MgCd4O5 (I4/mmm)

The starting structure is a calculated one from the Alexandria database (agm003652289).

How was it computed?
Our DFT code relaxed the cell in HSE06, with our DFT code's soft PAW datasets, plane waves to 420 eV, Gaussian smearing of 0.1 eV. A copy was also relaxed with r2SCAN (our DFT code) and the machine-learned potential SevenNet-0.

Computing times, on virtual CPUs of a shared AMD EPYC server
Method | k-points | One run
HSE06 (our DFT code) | 10×10×10 | 41 s on 16 CPUs
r2SCAN (our DFT code) | 10×10×10 | 85 s on 1 CPU
r2SCAN+D4 (our DFT code) | 10×10×10 | 60 s on 1 CPU
HISS (our DFT code) | 6×6×6 | 39 s on 4 CPUs
SevenNet-0 | n/a | under 1 s on 1 CPU
One run is the wall time to compute the 10-atom cell from scratch, at fixed geometry with those k-points, plus any analysis of its bands, orbitals and charges, which differs between methods.

Where are the atoms?
{"space_group": "I4/mmm (No. 139)", "abc_angstrom": [3.279, 3.279, 23.118], "angles": [90, 90, 90], "sites": [["O", "2b", 0, 0, 0.5], ["O", "4e", 0, 0, 0.0925], ["O", "4e", 0, 0, 0.301], ["Mg", "2a", 0, 0, 0], ["Cd", "4e", 0, 0, 0.1977], ["Cd", "4e", 0, 0, 0.4033]]}

What is known of its stability?
At 0 K, PBEsol in our DFT code finds no imaginary vibration at the zone centre, though SevenNet-0 finds it unstable, with imaginary vibration at the zone centre (down to 99i cm⁻¹).

What does the calculation predict?
Property | HSE06 | r2SCAN | SevenNet-0
Band gap (eV) | 1.19 | 0.38 | n/a
Formation energy (eV/atom) | −1.334 | −1.538 | −1.330
Volume per atom (Å³) | 12.43 | 12.44 | 13.00
Bulk modulus (GPa) | n/a | n/a | 134
Shear modulus (GPa) | n/a | n/a | 47
Debye temperature from elasticity (K) | n/a | n/a | 366

The hybrid HISS in our DFT code disagrees on the band gap, giving 2.07 eV. Local-orbital PBEsol in the program SIESTA disagrees on the band gap, giving 0.00 eV.